Relaxed structures: GaAlN2

Superlattices of GaAlN2 and InAlN2 were built with (001) interfaces. Each has n planes of Ga and then n of In, and n was varied. Indices refer to the conventional cell of the ordered crystal (Pmn21). On the hexagonal axes of the simpler crystal in which Al and Ga aren't told apart, (001) is of the type {0001}. Each stands free: its atoms and lattice relaxed, so the two kinds of layer share one in-plane lattice. The two pure crystals are given unstrained, in the same structure.

InGaAl2N4 (Pm), 1 + 1 superlattice, relaxed in PBE (VASP):
{"group": "Pm", "cell": {"a": 5.266, "b": 3.246, "c": 5.687, "beta": 90.18}, "sites": [["Al", "1a", 0.495, 0, 0.582], ["Al", "1b", 0.9981, 0.5, 0.4236], ["Ga", "1a", 0.001, 0, 0.9076], ["In", "1b", 0.4983, 0.5, 0.0895], ["N", "1a", 0.3686, 0, 0.8859], ["N", "1a", 0.8649, 0, 0.5722], ["N", "1b", 0.3635, 0.5, 0.4462], ["N", "1b", 0.9106, 0.5, 0.093]]}

InGaAl2N4 (Pm), 2 + 2 superlattice, relaxed in PBE (VASP):
{"group": "Pm", "cell": {"a": 5.687, "b": 3.248, "c": 10.535, "beta": 90.13}, "sites": [["Al", "1a", 0.419, 0, 0.2504], ["Al", "1a", 0.4225, 0, 0.7533], ["Al", "1b", 0.5783, 0.5, 0.5065], ["Al", "1b", 0.5813, 0.5, 0.9972], ["Ga", "1a", 0.093, 0, 0.9931], ["Ga", "1b", 0.909, 0.5, 0.7565], ["In", "1a", 0.0881, 0, 0.5072], ["In", "1b", 0.9068, 0.5, 0.2436], ["N", "1a", 0.0956, 0, 0.8053], ["N", "1a", 0.1107, 0, 0.305], ["N", "1a", 0.431, 0, 0.0634], ["N", "1a", 0.4448, 0, 0.572], ["N", "1b", 0.5548, 0.5, 0.3203], ["N", "1b", 0.5704, 0.5, 0.8159], ["N", "1b", 0.8839, 0.5, 0.5712], ["N", "1b", 0.9107, 0.5, 0.039]]}
